Relaxed structures: Ba2InSbSe5

Biaxial strain was applied to Ba2InSbSe5 in the (001) plane. Positive strain is tensile. The atoms and the rest of the lattice relaxed, so that the only stress is the imposed one.

Ba2InSbSe5 (Cmc21), relaxed in LDA (VASP):
{"group": "Cmc2_1", "cell": {"a": 4.258, "b": 18.754, "c": 12.881}, "sites": [["Ba", "4a", 0, 0.1133, 0.1881], ["Ba", "4a", 0, 0.13, 0.8108], ["In", "4a", 0, 0.4398, 0.947], ["Sb", "4a", 0, 0.2166, 0.5218], ["Se", "4a", 0, 0.0467, 0.5623], ["Se", "4a", 0, 0.2836, 0.1648], ["Se", "4a", 0, 0.3098, 0.865], ["Se", "4a", 0, 0.3563, 0.5015], ["Se", "4a", 0, 0.4956, 0.2736]]}

Ba2InSbSe5 (Cmc21), -3% biaxial strain in the (001) plane, relaxed in LDA (VASP):
{"group": "Cmc2_1", "cell": {"a": 4.13, "b": 18.191, "c": 13.355}, "sites": [["Ba", "4a", 0, 0.1148, 0.1889], ["Ba", "4a", 0, 0.1345, 0.8176], ["In", "4a", 0, 0.4477, 0.942], ["Sb", "4a", 0, 0.2136, 0.5226], ["Se", "4a", 0, 0.0427, 0.5578], ["Se", "4a", 0, 0.288, 0.1627], ["Se", "4a", 0, 0.3119, 0.8679], ["Se", "4a", 0, 0.3583, 0.5049], ["Se", "4a", 0, 0.4926, 0.2706]]}

Ba2InSbSe5 (Cmc21), -1.5% biaxial strain in the (001) plane, relaxed in LDA (VASP):
{"group": "Cmc2_1", "cell": {"a": 4.194, "b": 18.473, "c": 13.107}, "sites": [["Ba", "4a", 0, 0.1139, 0.1883], ["Ba", "4a", 0, 0.1321, 0.8135], ["In", "4a", 0, 0.4432, 0.9451], ["Sb", "4a", 0, 0.2155, 0.5219], ["Se", "4a", 0, 0.0453, 0.5609], ["Se", "4a", 0, 0.2855, 0.1635], ["Se", "4a", 0, 0.3105, 0.8662], ["Se", "4a", 0, 0.3576, 0.5029], ["Se", "4a", 0, 0.4944, 0.2726]]}

Ba2InSbSe5 (Cmc21), +1.5% biaxial strain in the (001) plane, relaxed in LDA (VASP):
{"group": "Cmc2_1", "cell": {"a": 4.321, "b": 19.035, "c": 12.672}, "sites": [["Ba", "4a", 0, 0.113, 0.1881], ["Ba", "4a", 0, 0.128, 0.8088], ["In", "4a", 0, 0.437, 0.9481], ["Sb", "4a", 0, 0.2174, 0.5222], ["Se", "4a", 0, 0.0475, 0.5625], ["Se", "4a", 0, 0.2823, 0.1665], ["Se", "4a", 0, 0.3094, 0.8642], ["Se", "4a", 0, 0.3547, 0.5007], ["Se", "4a", 0, 0.4966, 0.2738]]}

Ba2InSbSe5 (Cmc21), +3% biaxial strain in the (001) plane, relaxed in LDA (VASP):
{"group": "Cmc2_1", "cell": {"a": 4.385, "b": 19.317, "c": 12.474}, "sites": [["Ba", "4a", 0, 0.1129, 0.1885], ["Ba", "4a", 0, 0.1262, 0.8074], ["In", "4a", 0, 0.4351, 0.9489], ["Sb", "4a", 0, 0.2178, 0.5225], ["Se", "4a", 0, 0.0476, 0.562], ["Se", "4a", 0, 0.2814, 0.1682], ["Se", "4a", 0, 0.3095, 0.8636], ["Se", "4a", 0, 0.353, 0.5003], ["Se", "4a", 0, 0.4973, 0.2734]]}

Ba2InSbSe5 (Cmc21), +3% biaxial strain in the (001) plane, other dimensions held, relaxed in LDA (VASP):
{"group": "Cmc2_1", "cell": {"a": 4.385, "b": 19.317, "c": 12.881}, "sites": [["Ba", "4a", 0, 0.113, 0.1869], ["Ba", "4a", 0, 0.1277, 0.8073], ["In", "4a", 0, 0.4364, 0.9485], ["Sb", "4a", 0, 0.2177, 0.5226], ["Se", "4a", 0, 0.0479, 0.5608], ["Se", "4a", 0, 0.2818, 0.1654], ["Se", "4a", 0, 0.3104, 0.8671], ["Se", "4a", 0, 0.3531, 0.4998], ["Se", "4a", 0, 0.4975, 0.2765]]}
